Computed properties of La3Pt4Cd4 (Immm)

This crystal was built from La3Pt4Zn4 (Immm) by replacing Zn by Cd.

Method
We optimised the atoms and lattice with plane-wave r2SCAN in VASP, keeping the symmetry. We then ran BEEF-vdW (VASP) on the result. For comparison we relaxed it with PBEsol (Quantum ESPRESSO) and the machine-learned potential PET-OMAD-S.

Computing times, on virtual CPUs of a shared AMD EPYC server
Method | k-points | One run
r2SCAN (VASP) | 8×8×8 | not given
PBEsol (Quantum ESPRESSO) | 8×8×8 | 8.3 min on 16 CPUs
BEEF-vdW (VASP) | 8×8×8 | not given
PET-OMAD-S | n/a | under 1 s on 1 CPU
One run is the wall time to compute the 11-atom cell from scratch, at fixed geometry with those k-points, plus any analysis of its bands, orbitals and charges, which differs between methods.

BEEF-vdW is a GGA with nonlocal correlation for dispersion forces, fitted with surface chemistry in mind. The density of states is a broadened average over interpolated bands, and can be 20% or more from the value at the Fermi level itself.

Structure
The crystal is orthorhombic (Immm). Its primitive cell in fractional coordinates:
a, b, c = 4.123, 8.118, 8.878 Å; α, β, γ = 117.2°, 103.43°, 90°
Cd 0.6728 0.9808 0.3457
Cd 0.3272 0.0192 0.6543
Cd 0.6728 0.3649 0.3457
Cd 0.3272 0.6351 0.6543
La 0 0 0
La 0.1187 0.6187 0.2374
La 0.8813 0.3813 0.7626
Pt 0.5 0.703 0
Pt 0.5 0.297 0
Pt 0.7647 0.7647 0.5294
Pt 0.2353 0.2353 0.4706

Properties
Property | Method and value
Formation energy (eV/atom) | r2SCAN gives −0.867, PBEsol gives −0.729, PET-OMAD-S gives −0.754
Volume per atom (Å³) | r2SCAN gives 23.19, PBEsol gives 22.36, PET-OMAD-S gives 22.62
Bulk modulus (GPa) | PET-OMAD-S gives 89
Density of states within 0.4 eV of E_F (states/eV per atom) | r2SCAN gives 0.52, PBEsol gives 0.54, BEEF-vdW gives 0.57

It has no band gap in r2SCAN, and the states at the Fermi level are mainly La d, Pt p and Pt d.

Stability
At 0 K, PET-OMAD-S finds it unstable, with imaginary vibration in a supercell of 22 atoms (down to 78i cm⁻¹).